Y3MnO6 (Cmc21)

The starting structure is that of Sm3GaO6 (Cmc21), with Ga replaced by Mn, and Sm replaced by Y.

VASP relaxed the atoms and the lattice in PBE+U, with PBE PAW potentials (O, Mn_pv, Y_sv), a 520 eV cutoff, Gaussian smearing of 0.05 eV, U = 3.9 eV on Mn d and 3×3×4 k-points along the computed cell's own vectors. r2SCAN was run once at that geometry, with no U, from the same starting spins. The spins are collinear and spin–orbit coupling is left out, so no moment has an orbital part. An atom's moment is the part within a sphere round it, so the atoms' moments needn't add up to the cell's. In a test, such moments on V to Ni lay typically 0.2 to 0.4 μB from measured ordered moments. In a test, a search of spin orders like the one below ended with antiparallel spins for three in four known antiferromagnets, and with parallel ones for seven in eight ferromagnets.

Computing times, on virtual CPUs of a shared Intel Xeon server
Method | k-points | Work | Runs | Total CPU time
PBE+U (VASP) | 3×3×4 | 1 cell of 20 atoms, relaxed | 3 | 33 min
r2SCAN (VASP) | 3×3×4 | 1 cell of 20 atoms, fixed geometry | 1 | 21 min
A total includes any relaxation, mostly from another method's geometry, and further runs for band edges, spin states, other properties or references, whose cells and meshes can differ.

The PBE+U formation energy is against the pure elements, each relaxed by the same method but with no U on Mn. It includes the fitted corrections of Wang et al. (2021) that the Materials Project uses: −0.687 eV for each O and −1.668 eV for each Mn. In a test on known compounds, such values lay typically 0.05 eV per atom from measured enthalpies, and over 0.18 in one case of ten. It doesn't show whether the crystal is stable against other compounds.

Net spin moment of the 20-atom cell: PBE+U gives 8.00 μB, r2SCAN gives 7.99 μB
Formation energy: PBE+U gives −3.461 eV/atom
Volume: PBE+U gives 13.37 Å³ per atom

In PBE+U the state given has parallel spins, and a gap at the computed k-points. Its spins started with sizes of 5 μB on Mn. The crystal was first relaxed from a start with parallel spins, and one other pattern of signs was then tried at that geometry. The first state is the one given. The other had antiparallel spins that cancel, and lay within 1 meV per atom of Mn of it, above or below. So small a difference leaves the true order open. The relaxation kept the symmetry of the atoms and their starting spins. Any distortions of under 0.02 Å were then averaged out.

The crystal is orthorhombic, Cmc21 (No. 36), with a = 9.028 Å, b = 10.901 Å, c = 5.433 Å. These and the sites are of the conventional cell, and the computed one has 20 atoms.

Element | Site | Position | Spin moment in PBE+U (μB) | Spin moment in r2SCAN (μB)
O | 4a | 0, 0.2202, 0.8378 | −0.03 | 0.01
O | 4a | 0, 0.0220, 0.2480 | −0.02 | 0.01
O | 8b | 0.3419, 0.0141, 0.3135 | 0.00 | 0.00
O | 8b | 0.1514, 0.2485, 0.3436 | 0.02 | 0.06
Mn | 4a | 0, 0.1448, 0.5247 | 3.83 | 3.65
Y | 4a | 0, 0.3957, 0.0912 | 0.01 | 0.01
Y | 8b | 0.2064, 0.1168, 0.0378 | 0.02 | 0.02